Hexagonal LaPdSn from first principles

LaPdSn was modelled from LaPdGa (P-6m2) by replacing Ga by Sn.

Structure relaxed by r2SCAN in our DFT code. Relaxed separately: the hybrid HSE06 (our DFT code).

Computing times, on virtual CPUs of a shared Intel Xeon server
Method | k-points | One run
r2SCAN (our DFT code) | 10×10×10 | 73 s on 1 CPU
r2SCAN (GPAW) | 10×10×10 | not given
r2SCAN+SOC (our DFT code) | 10×10×10 | 2.4 min on 1 CPU
HSE06 (our DFT code) | 8×8×8 | 64 s on 4 CPUs
One run is the wall time to compute the 3-atom cell from scratch, at fixed geometry with those k-points, plus any analysis of its bands, orbitals and charges, which differs between methods.

A machine-learned potential finds that this structure, once disturbed, distorts and gains at least 15 meV per atom. The plasma energy is the unscreened one, from the bands' slopes on the Fermi surface, which was sampled on a fine grid of its own, and not on the k-mesh. It is not the plasmon's energy, which is shifted by transitions between bands. Among metals that have been measured, Drude fits to optical data mostly come within 10% of such values for simple and noble metals. They are up to about 40% lower for transition metals and their compounds, and lower still for strongly correlated ones. The mean over directions is a root mean square. The product ρλ of resistivity and mean free path follows from the Fermi surface alone, which was sampled on a fine grid of its own, and not on the k-mesh. It assumes one mean free path λ for all electrons, and gives neither ρ nor λ by itself. The smaller it is, the less resistivity a thin film's or wire's surfaces add. As a guide to real films it is rough: among metals that have been measured, fits to resistivity against thickness match it for some, and are larger for most, at times tenfold. The mean over directions is a harmonic one, and can be far from the value in any one direction: here the values in the basal plane and along c differ by a factor of up to 2.7. HSE06 tends to make a metal's bands too wide and its moments too large, so a GGA is often nearer to measurement.

Hexagonal, P-6m2 (No. 187), with a = 4.730 Å, c = 3.917 Å
Sn 1f (2/3, 1/3, 1/2)
Pd 1d (1/3, 2/3, 1/2)
La 1a (0, 0, 0)

Property | r2SCAN | HSE06
Formation energy (eV/atom) | −0.970 | −1.080
Volume per atom (Å³) | 25.30 | 25.14
Drude plasma energy (mean over directions), in eV | 3.64 | n/a
Resistivity times mean free path, ρλ (mean over directions), in 10⁻¹⁶ Ω m² | 21.4 | n/a

It has no band gap in r2SCAN. It has none in HSE06 either.

At 0 K, PBEsol in our DFT code finds no imaginary vibration at the zone centre, though the machine-learned potential MACE-MPA-0 finds it unstable, with imaginary vibration in a supercell of 48 atoms (down to 34i cm⁻¹).